Nb2Si3C5 (Imm2)

The starting structure is that of SiC (F-43m), with 2/5 of the Si replaced by Nb in one ordered arrangement.

We optimised the atoms and lattice with plane-wave r2SCAN in our DFT code, keeping the symmetry. For comparison we relaxed it with PBEsol (our DFT code) and the machine-learned potential PET-MAD-S 1.6.

Computing times, on virtual CPUs of a shared Intel Xeon (Granite Rapids) server
Method | k-points | One run
r2SCAN (our DFT code) | 12×12×12 | 98 s on 6 CPUs
r2SCAN (VASP) | 12×12×12 | not given
PBEsol (our DFT code) | 12×12×12 | 3.5 min on 2 CPUs
r2SCAN+D3(BJ)-ATM (our DFT code) | 12×12×12 | 7.2 min on 1 CPU
PET-MAD-S 1.6 | n/a | under 1 s on 1 CPU
One run is the wall time to compute the 10-atom cell from scratch, at fixed geometry with those k-points, plus any analysis of its bands, orbitals and charges, which differs between methods.

The formation energy's elemental references include diamond-cubic C. The density of states is a broadened average over interpolated bands, and can be 20% or more from the value at the Fermi level itself.

The crystal is orthorhombic (Imm2). Its primitive cell in POSCAR format:
Nb2Si3C5
1.0
1.5811 -8.0434 2.3358
1.5811 8.0434 2.3358
-3.1621 0 0
C Si Nb
5 3 2
Direct
0.1833 0.7613 0.9723
0.9871 0.9871 0.9871
0.7613 0.1833 0.9723
0.6398 0.4407 0.0402
0.4407 0.6398 0.0402
0.9472 0.5451 0.2462
0.763 0.763 0.263
0.5451 0.9472 0.2462
0.1367 0.3457 0.2412
0.3457 0.1367 0.2412

Method | Formation energy (eV/atom) | Bulk modulus (GPa) | Density of states within 0.4 eV of E_F (states/eV per atom) | Shear modulus (GPa)
r2SCAN | 0.066 | n/a | 0.47 | n/a
PBEsol | 0.164 | 201 | 0.49 | 63
PET-MAD-S 1.6 | 0.012 | 177 | n/a | 89

At 0 K, PBEsol finds no imaginary vibration at the zone centre. In r2SCAN it is unstable against its elements.